Relaxed structures: NaCdSb

In NaCdSb, one Cd atom in 8 was replaced by Al, Cu or Hg. All runs used one cell of 24 atoms, in which the atoms and the lattice relaxed.

NaCdSb (P4/nmm), relaxed in r2SCAN:
{"group": "P4/nmm", "origin": 2, "cell": {"a": 4.639, "c": 7.693}, "sites": [["Cd", "2a", 0.25, 0.75, 0], ["Na", "2c", 0.25, 0.25, 0.3455], ["Sb", "2c", 0.25, 0.25, 0.7619]]}

NaCdSb (P4/nmm), relaxed in r2SCAN+SOC:
{"group": "P4/nmm", "origin": 2, "cell": {"a": 4.637, "c": 7.694}, "sites": [["Cd", "2a", 0.25, 0.75, 0], ["Na", "2c", 0.25, 0.25, 0.3455], ["Sb", "2c", 0.25, 0.25, 0.7618]]}

NaCdSb (P4/nmm), relaxed in HISS:
{"group": "P4/nmm", "origin": 2, "cell": {"a": 4.646, "c": 7.7}, "sites": [["Cd", "2a", 0.25, 0.75, 0], ["Na", "2c", 0.25, 0.25, 0.3498], ["Sb", "2c", 0.25, 0.25, 0.766]]}

Al substituting for Cd in NaCdSb (P4/nmm), 1 in 8, relaxed in r2SCAN:
{"group": "I-4m2", "cell": {"a": 9.399, "c": 15.077}, "sites": [["Al", "2a", 0, 0, 0], ["Cd", "2b", 0, 0, 0.5], ["Cd", "4f", 0, 0.5, 0.0037], ["Cd", "8g", 0.2463, 0.2463, 0.5], ["Na", "8i", 0, 0.2448, 0.3268], ["Na", "8i", 0, 0.2567, 0.8301], ["Sb", "8i", 0, 0.2367, 0.1135], ["Sb", "8i", 0, 0.2504, 0.6194]]}

Al substituting for Cd in NaCdSb (P4/nmm), 1 in 8, relaxed in PBEsol:
{"group": "I-4m2", "cell": {"a": 9.292, "c": 15.038}, "sites": [["Al", "2a", 0, 0, 0], ["Cd", "2b", 0, 0, 0.5], ["Cd", "4f", 0, 0.5, 0.0026], ["Cd", "8g", 0.2465, 0.2465, 0.5], ["Na", "8i", 0, 0.2473, 0.3279], ["Na", "8i", 0, 0.2568, 0.8303], ["Sb", "8i", 0, 0.2373, 0.1143], ["Sb", "8i", 0, 0.25, 0.6198]]}

Al substituting for Cd in NaCdSb (P4/nmm), 1 in 8, relaxed in r2SCAN+SOC:
{"group": "I-4m2", "cell": {"a": 9.397, "c": 15.077}, "sites": [["Al", "2a", 0, 0, 0], ["Cd", "2b", 0, 0, 0.5], ["Cd", "4f", 0, 0.5, 0.0037], ["Cd", "8g", 0.2462, 0.2462, 0.5], ["Na", "8i", 0, 0.245, 0.3269], ["Na", "8i", 0, 0.2567, 0.8301], ["Sb", "8i", 0, 0.2367, 0.1135], ["Sb", "8i", 0, 0.2504, 0.6194]]}

Cu substituting for Cd in NaCdSb (P4/nmm), 1 in 8, relaxed in r2SCAN:
{"group": "I-4m2", "cell": {"a": 9.138, "c": 15.383}, "sites": [["Cd", "2b", 0, 0, 0.5], ["Cd", "4f", 0, 0.5, 0.0053], ["Cd", "8g", 0.2427, 0.2427, 0], ["Cu", "2a", 0, 0, 0], ["Na", "8i", 0, 0.2514, 0.3268], ["Na", "8i", 0, 0.2529, 0.8272], ["Sb", "8i", 0, 0.236, 0.1187], ["Sb", "8i", 0, 0.2519, 0.6175]]}

Cu substituting for Cd in NaCdSb (P4/nmm), 1 in 8, relaxed in PBEsol:
{"group": "I-4m2", "cell": {"a": 9.046, "c": 15.28}, "sites": [["Cd", "2b", 0, 0, 0.5], ["Cd", "4f", 0, 0.5, 0.0062], ["Cd", "8g", 0.2428, 0.2428, 0], ["Cu", "2a", 0, 0, 0], ["Na", "8i", 0, 0.2524, 0.3276], ["Na", "8i", 0, 0.2541, 0.8277], ["Sb", "8i", 0, 0.2341, 0.1191], ["Sb", "8i", 0, 0.2522, 0.6176]]}

Cu substituting for Cd in NaCdSb (P4/nmm), 1 in 8, relaxed in r2SCAN+SOC:
{"group": "I-4m2", "cell": {"a": 9.145, "c": 15.362}, "sites": [["Cd", "2b", 0, 0, 0.5], ["Cd", "4f", 0, 0.5, 0.0055], ["Cd", "8g", 0.2428, 0.2428, 0], ["Cu", "2a", 0, 0, 0], ["Na", "8i", 0, 0.2519, 0.327], ["Na", "8i", 0, 0.2523, 0.8275], ["Sb", "8i", 0, 0.2363, 0.1186], ["Sb", "8i", 0, 0.2519, 0.6175]]}

Hg substituting for Cd in NaCdSb (P4/nmm), 1 in 8, relaxed in r2SCAN:
{"group": "I-4m2", "cell": {"a": 9.286, "c": 15.354}, "sites": [["Cd", "2b", 0, 0, 0.5], ["Cd", "4f", 0, 0.5, 0.501], ["Cd", "8g", 0.2491, 0.2491, 0.5], ["Hg", "2a", 0, 0, 0], ["Na", "8i", 0, 0.2465, 0.829], ["Na", "8i", 0, 0.249, 0.3274], ["Sb", "8i", 0, 0.2499, 0.6197], ["Sb", "8i", 0, 0.2531, 0.1193]]}

Hg substituting for Cd in NaCdSb (P4/nmm), 1 in 8, relaxed in PBEsol:
{"group": "I-4m2", "cell": {"a": 9.212, "c": 15.2}, "sites": [["Cd", "2b", 0, 0, 0.5], ["Cd", "4f", 0, 0.5, 0.5013], ["Cd", "8g", 0.2489, 0.2489, 0.5], ["Hg", "2a", 0, 0, 0], ["Na", "8i", 0, 0.2465, 0.8305], ["Na", "8i", 0, 0.2493, 0.3285], ["Sb", "8i", 0, 0.2498, 0.6203], ["Sb", "8i", 0, 0.2534, 0.1193]]}

Hg substituting for Cd in NaCdSb (P4/nmm), 1 in 8, relaxed in r2SCAN+SOC:
{"group": "I-4m2", "cell": {"a": 9.28, "c": 15.345}, "sites": [["Cd", "2b", 0, 0, 0.5], ["Cd", "4f", 0, 0.5, 0.5009], ["Cd", "8g", 0.2492, 0.2492, 0.5], ["Hg", "2a", 0, 0, 0], ["Na", "8i", 0, 0.2463, 0.8293], ["Na", "8i", 0, 0.249, 0.3274], ["Sb", "8i", 0, 0.2499, 0.6198], ["Sb", "8i", 0, 0.2527, 0.1192]]}

Hg substituting for Cd in NaCdSb (P4/nmm), 1 in 8, relaxed in HISS:
{"group": "I-4m2", "cell": {"a": 9.277, "c": 15.419}, "sites": [["Cd", "2b", 0, 0, 0.5], ["Cd", "4f", 0, 0.5, 0.5002], ["Cd", "8g", 0.2492, 0.2492, 0.5], ["Hg", "2a", 0, 0, 0], ["Na", "8i", 0, 0.2475, 0.3253], ["Na", "8i", 0, 0.2482, 0.8263], ["Sb", "8i", 0, 0.25, 0.6175], ["Sb", "8i", 0, 0.2512, 0.1174]]}
